Relaxed structures: CoNiAs

In CoNiAs, one Co atom in 8 was replaced by Mn, Cu or Pd. All runs used one cell of 24 atoms, in which the atoms and the lattice relaxed.

CoNiAs (F-43m), relaxed in r2SCAN+rVV10:
{"group": "F-43m", "cell": {"a": 5.351}, "sites": [["As", "4d", 0.25, 0.25, 0.75], ["Co", "4a", 0, 0, 0], ["Ni", "4b", 0, 0, 0.5]]}

CoNiAs (F-43m), relaxed in HSE06:
{"group": "F-43m", "cell": {"a": 5.333}, "sites": [["As", "4d", 0.25, 0.25, 0.75], ["Co", "4a", 0, 0, 0], ["Ni", "4b", 0, 0, 0.5]]}

Mn substituting for Co in CoNiAs (F-43m), 1 in 8, relaxed in r2SCAN:
{"group": "F-43m", "cell": {"a": 10.742}, "sites": [["As", "16e", 0.1241, 0.1241, 0.1241], ["As", "16e", 0.1251, 0.1251, 0.6251], ["Co", "4b", 0, 0, 0.5], ["Co", "24g", 0.0004, 0.25, 0.75], ["Mn", "4a", 0, 0, 0], ["Ni", "4c", 0.25, 0.25, 0.25], ["Ni", "4d", 0.25, 0.25, 0.75], ["Ni", "24f", 0, 0, 0.2524]]}

Mn substituting for Co in CoNiAs (F-43m), 1 in 8, relaxed in PBEsol:
{"group": "F-43m", "cell": {"a": 10.701}, "sites": [["As", "16e", 0.1244, 0.1244, 0.1244], ["As", "16e", 0.1251, 0.1251, 0.6251], ["Co", "4b", 0, 0, 0.5], ["Co", "24g", 0.0005, 0.25, 0.75], ["Mn", "4a", 0, 0, 0], ["Ni", "4c", 0.25, 0.25, 0.25], ["Ni", "4d", 0.25, 0.25, 0.75], ["Ni", "24f", 0, 0, 0.2522]]}

Mn substituting for Co in CoNiAs (F-43m), 1 in 8, relaxed in r2SCAN+rVV10:
{"group": "F-43m", "cell": {"a": 10.709}, "sites": [["As", "16e", 0.1241, 0.1241, 0.1241], ["As", "16e", 0.1251, 0.1251, 0.6251], ["Co", "4b", 0, 0, 0.5], ["Co", "24g", 0.0004, 0.25, 0.75], ["Mn", "4a", 0, 0, 0], ["Ni", "4c", 0.25, 0.25, 0.25], ["Ni", "4d", 0.25, 0.25, 0.75], ["Ni", "24f", 0, 0, 0.2524]]}

Mn substituting for Co in CoNiAs (F-43m), 1 in 8, relaxed in HSE06:
{"group": "F-43m", "cell": {"a": 10.675}, "sites": [["As", "16e", 0.123, 0.123, 0.123], ["As", "16e", 0.125, 0.125, 0.625], ["Co", "4b", 0, 0, 0.5], ["Co", "24g", 0.0001, 0.25, 0.75], ["Mn", "4a", 0, 0, 0], ["Ni", "4c", 0.25, 0.25, 0.25], ["Ni", "4d", 0.25, 0.25, 0.75], ["Ni", "24f", 0, 0, 0.253]]}

Cu substituting for Co in CoNiAs (F-43m), 1 in 8, spin-polarized, relaxed in r2SCAN (doubtful):
{"group": "F-43m", "cell": {"a": 10.831}, "sites": [["As", "16e", 0.1251, 0.1251, 0.6251], ["As", "16e", 0.1285, 0.1285, 0.1285], ["Co", "4b", 0, 0, 0.5], ["Co", "24g", 0.0014, 0.25, 0.75], ["Cu", "4a", 0, 0, 0], ["Ni", "4c", 0.25, 0.25, 0.25], ["Ni", "4d", 0.25, 0.25, 0.75], ["Ni", "24f", 0, 0, 0.2491]]}

Cu substituting for Co in CoNiAs (F-43m), 1 in 8, spin-polarized, relaxed in PBEsol:
{"group": "F-43m", "cell": {"a": 10.736}, "sites": [["As", "16e", 0.1244, 0.1244, 0.6244], ["As", "16e", 0.1279, 0.1279, 0.1279], ["Co", "4b", 0, 0, 0.5], ["Co", "24g", 0.0014, 0.25, 0.75], ["Cu", "4a", 0, 0, 0], ["Ni", "4c", 0.25, 0.25, 0.25], ["Ni", "4d", 0.25, 0.25, 0.75], ["Ni", "24f", 0, 0, 0.2492]]}

Cu substituting for Co in CoNiAs (F-43m), 1 in 8, spin-polarized, relaxed in r2SCAN+rVV10 (doubtful):
{"group": "F-43m", "cell": {"a": 10.793}, "sites": [["As", "16e", 0.125, 0.125, 0.625], ["As", "16e", 0.1284, 0.1284, 0.1284], ["Co", "4b", 0, 0, 0.5], ["Co", "24g", 0.0014, 0.25, 0.75], ["Cu", "4a", 0, 0, 0], ["Ni", "4c", 0.25, 0.25, 0.25], ["Ni", "4d", 0.25, 0.25, 0.75], ["Ni", "24f", 0, 0, 0.2491]]}

Cu substituting for Co in CoNiAs (F-43m), 1 in 8, spin-polarized, relaxed in HSE06 (doubtful):
{"group": "F-43m", "cell": {"a": 10.961}, "sites": [["As", "16e", 0.1257, 0.1257, 0.6257], ["As", "16e", 0.1289, 0.1289, 0.1289], ["Co", "4b", 0, 0, 0.5], ["Co", "24g", 0.0014, 0.25, 0.75], ["Cu", "4a", 0, 0, 0], ["Ni", "4c", 0.25, 0.25, 0.25], ["Ni", "4d", 0.25, 0.25, 0.75], ["Ni", "24f", 0, 0, 0.2471]]}

Pd substituting for Co in CoNiAs (F-43m), 1 in 8, relaxed in r2SCAN:
{"group": "F-43m", "cell": {"a": 10.814}, "sites": [["As", "16e", 0.1247, 0.1247, 0.6247], ["As", "16e", 0.13, 0.13, 0.13], ["Co", "4b", 0, 0, 0.5], ["Co", "24g", 0.0012, 0.25, 0.75], ["Ni", "4c", 0.25, 0.25, 0.25], ["Ni", "4d", 0.25, 0.25, 0.75], ["Ni", "24f", 0, 0, 0.251], ["Pd", "4a", 0, 0, 0]]}

Pd substituting for Co in CoNiAs (F-43m), 1 in 8, relaxed in PBEsol:
{"group": "F-43m", "cell": {"a": 10.771}, "sites": [["As", "16e", 0.1247, 0.1247, 0.6247], ["As", "16e", 0.1298, 0.1298, 0.1298], ["Co", "4b", 0, 0, 0.5], ["Co", "24g", 0.0013, 0.25, 0.75], ["Ni", "4c", 0.25, 0.25, 0.25], ["Ni", "4d", 0.25, 0.25, 0.75], ["Ni", "24f", 0, 0, 0.2506], ["Pd", "4a", 0, 0, 0]]}

Pd substituting for Co in CoNiAs (F-43m), 1 in 8, relaxed in r2SCAN+rVV10:
{"group": "F-43m", "cell": {"a": 10.78}, "sites": [["As", "16e", 0.1247, 0.1247, 0.6247], ["As", "16e", 0.13, 0.13, 0.13], ["Co", "4b", 0, 0, 0.5], ["Co", "24g", 0.0013, 0.25, 0.75], ["Ni", "4c", 0.25, 0.25, 0.25], ["Ni", "4d", 0.25, 0.25, 0.75], ["Ni", "24f", 0, 0, 0.2509], ["Pd", "4a", 0, 0, 0]]}

Pd substituting for Co in CoNiAs (F-43m), 1 in 8, relaxed in HSE06:
{"group": "F-43m", "cell": {"a": 10.749}, "sites": [["As", "16e", 0.1243, 0.1243, 0.6243], ["As", "16e", 0.1296, 0.1296, 0.1296], ["Co", "4b", 0, 0, 0.5], ["Co", "24g", 0.0005, 0.25, 0.75], ["Ni", "4c", 0.25, 0.25, 0.25], ["Ni", "4d", 0.25, 0.25, 0.75], ["Ni", "24f", 0, 0, 0.2519], ["Pd", "4a", 0, 0, 0]]}
